Relaxed structures: PdTe2

The amount of Br in PdTe2 was varied, by putting it in place of one Te atom in cells of 48, 24 and 12 atoms. In each cell the atoms and the lattice relaxed.

Br substituting for Te in PdTe2 (Pa-3), 3.12% Br, relaxed in PBE:
{"group": "R3", "cell": {"a": 18.995, "c": 11.588}, "sites": [["Br", "3a", 0, 0, 0.6132], ["Pd", "3a", 0, 0, 0.2527], ["Pd", "9b", 0.0827, 0.9142, 0.9152], ["Pd", "9b", 0.0847, 0.6684, 0.9153], ["Pd", "9b", 0.0848, 0.4157, 0.9175], ["Pd", "9b", 0.1663, 0.8322, 0.581], ["Pd", "9b", 0.1743, 0.0862, 0.5801], ["Te", "3a", 0, 0, 0.9061], ["Te", "9b", 0.0015, 0.377, 0.3771], ["Te", "9b", 0.0039, 0.1262, 0.1252], ["Te", "9b", 0.006, 0.5025, 0.8771], ["Te", "9b", 0.0395, 0.8345, 0.7038], ["Te", "9b", 0.0418, 0.7065, 0.4561], ["Te", "9b", 0.0425, 0.2084, 0.4578], ["Te", "9b", 0.127, 0.1249, 0.3767], ["Te", "9b", 0.1663, 0.8329, 0.9601], ["Te", "9b", 0.1679, 0.7101, 0.7076], ["Te", "9b", 0.1686, 0.4608, 0.4587]]}

Br substituting for Te in PdTe2 (Pa-3), 6.25% Br, relaxed in PBE:
{"group": "R3", "cell": {"a": 9.429, "c": 23.299}, "sites": [["Br", "3a", 0, 0, 0.8209], ["Pd", "3a", 0, 0, 0.0011], ["Pd", "3a", 0, 0, 0.499], ["Pd", "9b", 0.0033, 0.5031, 0.9998], ["Pd", "9b", 0.168, 0.3372, 0.8343], ["Te", "3a", 0, 0, 0.186], ["Te", "3a", 0, 0, 0.3127], ["Te", "3a", 0, 0, 0.6745], ["Te", "9b", 0.0033, 0.7499, 0.4381], ["Te", "9b", 0.0042, 0.752, 0.9383], ["Te", "9b", 0.0827, 0.413, 0.7297], ["Te", "9b", 0.0868, 0.4142, 0.2283]]}

Br substituting for Te in PdTe2 (Pa-3), 12.5% Br, relaxed in PBE:
{"group": "R3", "cell": {"a": 9.402, "c": 11.71}, "sites": [["Br", "3a", 0, 0, 0.64], ["Pd", "3a", 0, 0, 0.9999], ["Pd", "9b", 0.1659, 0.3334, 0.3356], ["Te", "3a", 0, 0, 0.3448], ["Te", "9b", 0.006, 0.7506, 0.1266], ["Te", "9b", 0.0833, 0.4139, 0.5429]]}
